Relaxed structures: CSe2

The crystal structure of CSe2 was changed from Pbcn to Pa-3, octahedral (1T) or Cmce. The composition was held, and the atoms and the lattice relaxed within each structure's symmetry.

CSe2 (Pbcn), relaxed in optB88-vdW (VASP):
{"group": "Pbcn", "cell": {"a": 6.07, "b": 7.902, "c": 7.316}, "sites": [["C", "4c", 0, 0.3617, 0.75], ["Se", "8d", 0.2369, 0.3583, 0.8766]]}

CSe2 (Pa-3), relaxed in optB88-vdW (VASP):
{"group": "Pa-3", "cell": {"a": 7.088}, "sites": [["C", "4a", 0, 0, 0], ["Se", "8c", 0.1394, 0.1394, 0.1394]]}

CSe2 (P-3m1), unstable to distortion according to a learned potential, relaxed in optB88-vdW (VASP):
{"group": "P-3m1", "cell": {"a": 3.128, "c": 6.121}, "sites": [["C", "1a", 0, 0, 0], ["Se", "2d", "1/3", "2/3", 0.2287]]}

CSe2 (Cmce), relaxed in rVV10 (our DFT code):
{"group": "Cmce", "cell": {"a": 6.446, "b": 5.702, "c": 9.067}, "sites": [["C", "4a", 0, 0, 0], ["Se", "8f", 0, 0.219, 0.8701]]}

CSe2 (Cmce), relaxed in optB88-vdW (VASP):
{"group": "Cmce", "cell": {"a": 6.561, "b": 5.79, "c": 8.983}, "sites": [["C", "4a", 0, 0, 0], ["Se", "8f", 0, 0.2191, 0.8719]]}
